Computed properties of AuCuBr6 (P-3)

This crystal was built from AuCuF6 (R-3) by replacing F by Br, then rearranging the Cu and Au atoms into a pattern of space group P-3.

Method
VASP relaxed the cell in r2SCAN, with PBE PAW potentials (Cu, Br, Au), a 500 eV cutoff, Gaussian smearing of 0.1 eV. A copy was also relaxed with PBEsol (VASP) and the machine-learned potential PET-OMAD-S.

Computing times, on virtual CPUs of a shared Intel Xeon server
Method | k-points | One run
r2SCAN (VASP) | 6×6×2 | not given
r2SCAN (GPAW) | 6×6×2 | 27 min on 8 CPUs
PBEsol (VASP) | 6×6×2 | not given
mBEEF (VASP) | 6×6×2 | not given
PET-OMAD-S | n/a | under 1 s on 1 CPU
PBEsol+DMFT (w2dynamics) | 6×6×2 | not given
One run is the wall time to compute the 24-atom cell from scratch, at fixed geometry with those k-points, plus any analysis of its bands, orbitals and charges, which differs between methods. DMFT's k-points and times are for primitive cells, which can have fewer atoms, and one run covers its bands and all the iterations of its loop.

A machine-learned potential finds that this structure, once disturbed, distorts and gains at least 87 meV per atom. The formation energy's elemental references include the Br2 molecule. The density of states is a broadened average over interpolated bands, and can be 20% or more from the value at the Fermi level itself.

Structure
{"space_group": "P-3 (No. 147)", "abc_angstrom": [6.603, 6.603, 17.206], "angles": [90, 90, 120], "sites": [["Br", "6g", 0.0189, 0.3364, 0.0879], ["Br", "6g", 0.0005, 0.6454, 0.2607], ["Br", "6g", 0.3347, 0.0423, 0.4204], ["Cu", "2d", 0.6667, 0.3333, 0.3404], ["Au", "1a", 0, 0, 0], ["Au", "2d", 0.3333, 0.6667, 0.175], ["Cu", "1b", 0, 0, 0.5]]}

Properties
Method | Formation energy (eV/atom) | Volume per atom (Å³) | Bulk modulus (GPa) | Density of states within 0.4 eV of E_F (states/eV per atom)
r2SCAN | −0.247 | 27.07 | n/a | 0.82
PBEsol | −0.224 | 26.07 | n/a | 0.83
PET-OMAD-S | −0.224 | 26.11 | 21 | n/a

It has no band gap in r2SCAN, and the states at the Fermi level are mainly Br p. Local-orbital LDA in the program SIESTA disagrees on the density of states within 0.4 eV of E_F, giving 1.08 states/eV per atom. Dynamical mean-field theory (PBEsol+DMFT in w2dynamics; U = 9.4 eV and J = 0.98 eV on Cu d; a static U of 3 eV on Br p) describes the paramagnet at 600 K. Such results depend on U and J, and some true Mott insulators stay metals. The paramagnet is a Fermi liquid. It has a mass enhancement of 1.0 and no large unscreened d moment.

Stability
At 0 K, PET-OMAD-S finds no imaginary vibration at the zone centre. In r2SCAN another ordering, of space group R-3, lies 21 meV/atom lower.